Relaxed structures: HfW2VN2

Hydrostatic pressure was applied to HfW2VN2. The atoms and the lattice relaxed at each pressure.

HfW2VN2 (P4mm), at 2 GPa, relaxed in LDA (VASP):
{"group": "P4mm", "cell": {"a": 3.056, "c": 7.472}, "sites": [["Hf", "1a", 0, 0, 0.837], ["N", "1a", 0, 0, 0.1367], ["N", "1b", 0.5, 0.5, 0.8756], ["V", "1a", 0, 0, 0.4009], ["W", "1b", 0.5, 0.5, 0.1698], ["W", "1b", 0.5, 0.5, 0.5799]]}

HfW2VN2 (P4mm), at 4 GPa, relaxed in LDA (VASP):
{"group": "P4mm", "cell": {"a": 3.05, "c": 7.456}, "sites": [["Hf", "1a", 0, 0, 0.8369], ["N", "1a", 0, 0, 0.1366], ["N", "1b", 0.5, 0.5, 0.8757], ["V", "1a", 0, 0, 0.401], ["W", "1b", 0.5, 0.5, 0.1698], ["W", "1b", 0.5, 0.5, 0.58]]}

HfW2VN2 (P4mm), at 6 GPa, relaxed in LDA (VASP):
{"group": "P4mm", "cell": {"a": 3.044, "c": 7.441}, "sites": [["Hf", "1a", 0, 0, 0.8368], ["N", "1a", 0, 0, 0.1364], ["N", "1b", 0.5, 0.5, 0.8759], ["V", "1a", 0, 0, 0.401], ["W", "1b", 0.5, 0.5, 0.1698], ["W", "1b", 0.5, 0.5, 0.58]]}

HfW2VN2 (P4mm), at 8 GPa, relaxed in LDA (VASP):
{"group": "P4mm", "cell": {"a": 3.039, "c": 7.426}, "sites": [["Hf", "1a", 0, 0, 0.8367], ["N", "1a", 0, 0, 0.1363], ["N", "1b", 0.5, 0.5, 0.876], ["V", "1a", 0, 0, 0.4011], ["W", "1b", 0.5, 0.5, 0.1699], ["W", "1b", 0.5, 0.5, 0.5801]]}
